Relaxed structures: GeO2

Films of GeO2 with (110) faces were cut to different thicknesses. Each has the bulk's composition, and bare surfaces. The in-plane lattice was held at the bulk's, and all atoms relaxed.

The (110) surface of GeO2 (P42/mnm), 6.3 Å film, relaxed in PBE:
12
Lattice="2.905 0 0 0 6.3463 0 0 0 18.621" pbc="T T F"
O 0 0 6.354
Ge 1.452 0 7.424
O 1.452 1.994 7.599
O 1.452 4.352 7.599
Ge 0 3.173 7.977
O 0 0 8.839
O 0 3.173 9.782
Ge 0 0 10.644
O 1.452 1.179 11.022
O 1.452 5.167 11.022
Ge 1.452 3.173 11.197
O 0 3.173 12.267

The (110) surface of GeO2 (P42/mnm), 9.5 Å film, relaxed in PBE:
18
Lattice="2.905 0 0 0 6.3463 0 0 0 21.7941" pbc="T T F"
O 0 0 6.491
Ge 1.452 0 7.585
O 1.452 2.002 7.563
O 1.452 4.344 7.563
Ge 0 3.173 7.836
O 0 0 8.967
O 0 3.173 9.675
Ge 0 0 10.897
O 1.452 1.264 10.897
Ge 1.452 3.173 10.897
O 1.452 5.082 10.897
O 0 3.173 12.119
O 0 0 12.827
Ge 0 3.173 13.958
Ge 1.452 0 14.209
O 1.452 2.002 14.231
O 1.452 4.344 14.231
O 0 0 15.303

The (110) surface of GeO2 (P42/mnm), 12.7 Å film, relaxed in PBE:
24
Lattice="2.905 0 0 0 6.3463 0 0 0 24.9672" pbc="T T F"
O 0 0 6.41
Ge 1.452 0 7.497
O 1.452 2.001 7.575
O 1.452 4.346 7.575
Ge 0 3.173 7.89
O 0 0 8.884
O 0 3.173 9.719
Ge 0 0 10.758
O 1.452 1.235 10.878
O 1.452 5.112 10.878
Ge 1.452 3.173 11
O 0 3.173 12.173
O 0 0 12.794
Ge 1.452 0 13.968
O 1.452 1.939 14.089
O 1.452 4.408 14.089
Ge 0 3.173 14.209
O 0 0 15.248
O 0 3.173 16.083
Ge 0 0 17.077
O 1.452 1.172 17.392
O 1.452 5.174 17.392
Ge 1.452 3.173 17.47
O 0 3.173 18.557

The (110) surface of GeO2 (P42/mnm), 15.9 Å film, relaxed in PBE:
30
Lattice="2.905 0 0 0 6.3463 0 0 0 28.1404" pbc="T T F"
O 0 0 6.448
Ge 1.452 0 7.538
O 1.452 2.001 7.567
O 1.452 4.345 7.567
Ge 0 3.173 7.863
O 0 0 8.924
O 0 3.173 9.695
Ge 0 0 10.823
O 1.452 1.242 10.894
O 1.452 5.104 10.894
Ge 1.452 3.173 10.952
O 0 3.173 12.132
O 0 0 12.835
Ge 1.452 0 14.07
O 1.452 1.957 14.07
Ge 0 3.173 14.07
O 1.452 4.389 14.07
O 0 0 15.306
O 0 3.173 16.008
O 1.452 1.242 17.246
Ge 1.452 3.173 17.188
O 1.452 5.104 17.246
Ge 0 0 17.318
O 0 3.173 18.445
O 0 0 19.216
Ge 0 3.173 20.277
Ge 1.452 0 20.602
O 1.452 2.001 20.573
O 1.452 4.345 20.573
O 0 0 21.692
